Crystal record: Rh5Fe (P4/mmm)

This crystal was modelled from Rh5Co (P4/mmm) by replacing Co by Fe.

Method
Structure relaxed by PBEsol in our DFT code. Also run on that structure: the hybrid HSE06 (our DFT code) and r2SCAN (VASP). Relaxed separately: the machine-learned potential SevenNet-0.

Computing times, on virtual CPUs of a shared AMD EPYC server
Method | k-points | One run
PBEsol (our DFT code) | 11×11×2 | 97 s on 1 CPU
r2SCAN (VASP) | 11×11×2 | not given
rMS-RPBEl (VASP) | 11×11×2 | not given
HSE06 (our DFT code) | 10×10×2 | 81 s on 16 CPUs
HSE03 (our DFT code) | 10×10×2 | 2.4 min on 16 CPUs
SevenNet-0 | n/a | under 1 s on 1 CPU
PBEsol+DMFT (w2dynamics) | 18×18×4 | not given
One run is the wall time to compute the 12-atom cell from scratch, at fixed geometry with those k-points, plus any analysis of its bands, orbitals and charges, which differs between methods. DMFT's k-points and times are for primitive cells, which can have fewer atoms, and one run covers its bands and all the iterations of its loop.

HSE06 tends to make a metal's bands too wide and its moments too large, so a GGA is often nearer to measurement. The density of states is a broadened average over interpolated bands, and can be 20% or more from the value at the Fermi level itself. Bulk Rh5Fe was computed with one antiparallel order, which can lower its symmetry. At its relaxed geometry under PBEsol, the parallel order ends within 15 meV per magnetic atom, so the true order is left open.

Structure
{"space_group": "P4/mmm (No. 123)", "abc_angstrom": [2.666, 2.666, 11.105], "angles": [90, 90, 90], "sites": [["Fe", "1a", 0, 0, 0], ["Rh", "1d", 0.5, 0.5, 0.5], ["Rh", "2g", 0, 0, 0.3301], ["Rh", "2h", 0.5, 0.5, 0.1575]]}

Properties
Formation energy (eV/atom): PBEsol gives 0.003, SevenNet-0 gives 0.036
Volume per atom (Å³): PBEsol gives 13.16, SevenNet-0 gives 13.87
Bulk modulus (GPa): PBEsol gives 262, SevenNet-0 gives 180
Density of states within 0.4 eV of E_F (states/eV per atom): PBEsol gives 1.34, HSE06 gives 0.74, r2SCAN gives 1.21
Shear modulus (GPa): PBEsol gives 156, SevenNet-0 gives 60
Debye temperature from elasticity (K): PBEsol gives 504, SevenNet-0 gives 320

It has no band gap in PBEsol, and the states at the Fermi level are mainly Rh d. It has none in HSE06 or HSE03 either. Dynamical mean-field theory (PBEsol+DMFT in w2dynamics; U = 6.6 eV and J = 0.82 eV on Fe d; U = 4.5 eV and J = 0.67 eV on Rh d) describes the paramagnet at 600 K. Such results depend on U and J. The paramagnet is a bad metal, in which d electrons of Fe scatter too strongly to form quasiparticles, so it has no mass enhancement. It has unscreened d moments of up to 2.0 μB.

Stability
At 0 K, PBEsol finds no imaginary vibration at the zone centre.